Crystal record: CuIn4 (C2/m)

The starting structure is that of In (I4/mmm), with 1/5 of the In replaced by Cu in one ordered arrangement.

How was it computed?
VASP relaxed the cell in PBEsol, with PBE PAW potentials (Cu, In_d), a 500 eV cutoff, Gaussian smearing of 0.1 eV. A copy was also relaxed with r2SCAN (VASP).

Computing times, on virtual CPUs of a shared server
Method | k-points | One run
PBEsol (VASP) | 14×14×4 | 3 min on 4 CPUs
r2SCAN (VASP) | 14×14×4 | 4.5 min on 16 CPUs
One run is the wall time to compute the 5-atom cell from scratch, at fixed geometry with those k-points, plus any analysis of its bands, orbitals and charges, which differs between methods.

A machine-learned potential finds that this structure, once disturbed, distorts and gains at least 49 meV per atom. The density of states is a broadened average over interpolated bands, and can be 20% or more from the value at the Fermi level itself.

What does the calculation predict?
Property | Method and value
Formation energy (eV/atom) | PBEsol gives 0.078
Volume per atom (Å³) | PBEsol gives 22.36, r2SCAN gives 23.13
Density of states at E_F (states/eV per atom) | PBEsol gives 0.44, r2SCAN gives 0.40

It has no band gap in PBEsol, and the states at the Fermi level are mainly In p and In s. r2SCAN+D3(BJ) in the program GPAW has no result, as its relaxation didn't settle in 14 steps.

What is known of its stability?
The machine-learned potential PET-MAD-S 1.6 relaxes the crystal into a higher symmetry, or very nearly so. In PBEsol it is unstable against its elements.

Where are the atoms?
The crystal is monoclinic, C2/m (No. 12), with a = 5.944 Å, b = 3.217 Å, c = 12.042 Å, β = 103.8°. Its sites are Cu 2b (0, 1/2, 0); In 4i (0.306, 0, 0.3864), 4i (0.097, 0, 0.8381).